Computed properties of Ca5Al4Sn (P4/mmm)

Ca5Al4Sn was built from Ca5In4Sn (P4/mmm) by replacing In by Al.

How was it computed?
Structure relaxed by r2SCAN in our DFT code. Relaxed separately: PBEsol (our DFT code) and the machine-learned potential MACE-MPA-0.

Computing times, on virtual CPUs of a shared Intel Xeon server
Method | k-points | One run
r2SCAN (our DFT code) | 8×8×2 | 72 s on 1 CPU
PBEsol (our DFT code) | 8×8×2 | 49 s on 1 CPU
r2SCAN+SOC (our DFT code) | 8×8×2 | 54 s on 2 CPUs
r2SCAN-L (VASP) | 8×8×2 | not given
HSE06 (our DFT code) | 8×8×2 | 78 s on 4 CPUs
MACE-MPA-0 | n/a | under 1 s on 1 CPU
One run is the wall time to compute the 10-atom cell from scratch, at fixed geometry with those k-points, plus any analysis of its bands, orbitals and charges, which differs between methods.

A machine-learned potential finds that this structure, once disturbed, distorts and gains at least 45 meV per atom. The density of states is a broadened average over interpolated bands, and can be 20% or more from the value at the Fermi level itself.

Where are the atoms?
The crystal is tetragonal (P4/mmm). Its primitive cell in extended XYZ format, in Å:
10
Lattice="3.7383 0 0 0 3.7383 0 0 0 18.6656" pbc="T T T"
Ca 0 0 0
Ca 0 0 3.634
Ca 0 0 15.031
Ca 0 0 7.293
Ca 0 0 11.372
Al 1.869 1.869 1.884
Al 1.869 1.869 16.782
Al 1.869 1.869 5.346
Al 1.869 1.869 13.319
Sn 1.869 1.869 9.333

What is known of its stability?
At 0 K, MACE-MPA-0 finds it unstable, with imaginary vibration in a supercell of 40 atoms (down to 53i cm⁻¹).

What does the calculation predict?
Property | r2SCAN | PBEsol | MACE-MPA-0
Formation energy (eV/atom) | −0.300 | −0.296 | −0.279
Volume per atom (Å³) | 26.09 | 25.18 | 25.90
Bulk modulus (GPa) | n/a | n/a | 37
Density of states at E_F (states/eV per atom) | 0.41 | 0.45 | n/a

It has no band gap in r2SCAN, and the states at the Fermi level are mainly Al p. It has none in HSE06 either.